Crystal record: AgHgPS4 (I-4)

This crystal was built from NaHgPS4 (I-4) by replacing Na by Ag.

How was it computed?
The geometry is from HSE06 (VASP, 520 eV cutoff) under symmetry constraints. Values from r2SCAN (VASP) and the machine-learned potential PET-MAD-S 1.6+D3(BJ) follow a separate relaxation.

Computing times, on virtual CPUs of a shared Intel Xeon server
Method | k-points | One run
HSE06 (VASP) | 3×3×3 | 5.2 min on 2 CPUs
r2SCAN (VASP) | 6×6×6 | 4 min on 1 CPU
r2SCAN+rVV10 (VASP) | 6×6×6 | 5.1 min on 2 CPUs
r2SCANh (VASP) | 3×3×3 | 2 min on 4 CPUs
PET-MAD-S 1.6+D3(BJ) | n/a | under 1 s on 1 CPU
One run is the wall time to compute the 7-atom cell from scratch, at fixed geometry with those k-points, plus any analysis of its bands, orbitals and charges, which differs between methods. Semilocal runs correct the energies, forces and stresses of HSE06 (VASP) for a coarse k-mesh, and a single run's time leaves them out.

Spin-orbit coupling is left out of the properties listed below, though the crystal holds Hg. The formation energy's elemental references include orthorhombic P and the S8 molecule. The HSE06 k-mesh is coarse, which can put its gap about 0.05 eV off.

Where are the atoms?
data_AgHgPS4
_symmetry_space_group_name_H-M 'I-4'
_symmetry_Int_Tables_number 82
_cell_length_a 6.007
_cell_length_b 6.007
_cell_length_c 9.637
_cell_angle_alpha 90
_cell_angle_beta 90
_cell_angle_gamma 90
loop_
_atom_site_label
_atom_site_fract_x
_atom_site_fract_y
_atom_site_fract_z
Ag1 0 0 0
P1 0.5 0 0.25
S1 0.2908 0.2074 0.1441
Hg1 0 0 0.5

Ag has 4 S at 2.56 Å; Hg has 4 S at 2.57 Å; P has 4 S at 2.04 Å.

What does the calculation predict?
Property | Method and value
Band gap (eV) | HSE06 gives 2.47, r2SCAN gives 1.73
Formation energy (eV/atom) | HSE06 gives −0.273, r2SCAN gives −0.277, PET-MAD-S 1.6+D3(BJ) gives −0.333
Volume per atom (Å³) | HSE06 gives 24.84, r2SCAN gives 24.50, PET-MAD-S 1.6+D3(BJ) gives 23.85
Bulk modulus (GPa) | PET-MAD-S 1.6+D3(BJ) gives 34
Harmonic-mean electron mass (m_e) | HSE06 gives 0.272, r2SCAN gives 0.269
Harmonic-mean hole mass (m_e) | HSE06 gives 0.67, r2SCAN gives 0.66

In HSE06 the gap is indirect.

What is known of its stability?
At 0 K, PET-MAD-S 1.6+D3(BJ) finds no imaginary vibration in a supercell of 56 atoms.